Orthorhombic IrNiCu2Al4 from first principles

This crystal was built from PtNiCu2Al4 (Pmmm; itself made from AlCu by substitution) by replacing Pt by Ir.

Method
PBE: plane-wave DFT (GPAW), gave the structure
PET-OMat-S: machine-learned potential, relaxed for itself

Computing times, on virtual CPUs of a shared server
Method | k-points | One run
PBE (GPAW) | 13×7×7 | 1.7 min on 6 CPUs
r2SCAN (VASP) | 13×7×7 | not given
PET-OMat-S | n/a | under 1 s on 1 CPU
One run is the wall time to compute the 8-atom cell from scratch, at fixed geometry with those k-points, plus any analysis of its bands, orbitals and charges, which differs between methods.

The density of states is a broadened average over interpolated bands, and can be 20% or more from the value at the Fermi level itself. The properties listed below are for a state with no moment on Ni.

Structure
data_IrNiCu2Al4
_symmetry_space_group_name_H-M 'Pmmm'
_symmetry_Int_Tables_number 47
_cell_length_a 2.958
_cell_length_b 5.966
_cell_length_c 5.996
_cell_angle_alpha 90
_cell_angle_beta 90
_cell_angle_gamma 90
loop_
_atom_site_label
_atom_site_fract_x
_atom_site_fract_y
_atom_site_fract_z
Al1 0 0.2578 0.2451
Ni1 0.5 0.5 0
Cu1 0.5 0 0.5
Cu2 0.5 0.5 0.5
Ir1 0.5 0 0

Stability
At 0 K, PET-OMat-S finds no imaginary vibration in a supercell of 16 atoms.

Properties
Formation energy (eV/atom): PBE gives −0.490, PET-OMat-S gives −0.501
Volume per atom (Å³): PBE gives 13.22, PET-OMat-S gives 13.11
Bulk modulus (GPa): PET-OMat-S gives 148
Density of states at E_F (states/eV per atom): PBE gives 0.34

It has no band gap in PBE.